Relaxed structures: Ti2Si2O7

In Ti2Si2O7, every Si atom was replaced by Ge or Sn. Each began in the structure of Ti2Si2O7, and the atoms and the lattice relaxed within its symmetry.

Ti2Si2O7 (C2/m), spin-polarized, relaxed in PBEsol:
{"group": "C2/m", "cell": {"a": 6.303, "b": 8.04, "c": 4.834, "beta": 101.47}, "sites": [["O", "2c", 0, 0, 0.5], ["O", "4i", 0.1027, 0.5, 0.2929], ["O", "8j", 0.2375, 0.166, 0.206], ["Si", "4i", 0.2273, 0, 0.4003], ["Ti", "4g", 0, 0.3246, 0]]}

Ti2Ge2O7 (C2/m), spin-polarized, relaxed in r2SCAN (doubtful):
{"group": "C2/m", "cell": {"a": 6.41, "b": 8.654, "c": 4.835, "beta": 101.44}, "sites": [["Ge", "4i", 0.2431, 0, 0.4014], ["O", "2c", 0, 0, 0.5], ["O", "4i", 0.084, 0.5, 0.2652], ["O", "8j", 0.2432, 0.1689, 0.1996], ["Ti", "4g", 0, 0.3109, 0]]}

Ti2Sn2O7 (C2/m), relaxed in r2SCAN:
{"group": "C2/m", "cell": {"a": 5.49, "b": 8.515, "c": 6.821, "beta": 97.73}, "sites": [["O", "2c", 0, 0, 0.5], ["O", "4i", 0.0962, 0.5, 0.1725], ["O", "8j", 0.2182, 0.1802, 0.1588], ["Sn", "4i", 0.2163, 0.5, 0.6456], ["Ti", "4g", 0, 0.3291, 0]]}

Ti2Ge2O7 (C2/m), held on the lattice of Ti2Si2O7, spin-polarized, relaxed in PBEsol:
{"group": "C2/m", "cell": {"a": 6.305, "b": 8.049, "c": 4.829, "beta": 101.51}, "sites": [["Ge", "4i", 0.2482, 0, 0.4092], ["O", "2c", 0, 0, 0.5], ["O", "4i", 0.0749, 0.5, 0.2608], ["O", "8j", 0.2477, 0.1822, 0.2123], ["Ti", "4g", 0, 0.3056, 0]]}

Ti2Ge2O7 (C2/m), held on the lattice of Ti2Si2O7, spin-polarized, relaxed in r2SCAN (doubtful: it relaxed to a cell whose proportions differ from the given one's by over 8%):
{"group": "C2/m", "cell": {"a": 6.388, "b": 8.435, "c": 4.588, "beta": 102.06}, "sites": [["Ge", "4i", 0.2433, 0, 0.4049], ["O", "2c", 0, 0, 0.5], ["O", "4i", 0.0807, 0.5, 0.2554], ["O", "8j", 0.2462, 0.174, 0.209], ["Ti", "4g", 0, 0.305, 0]]}
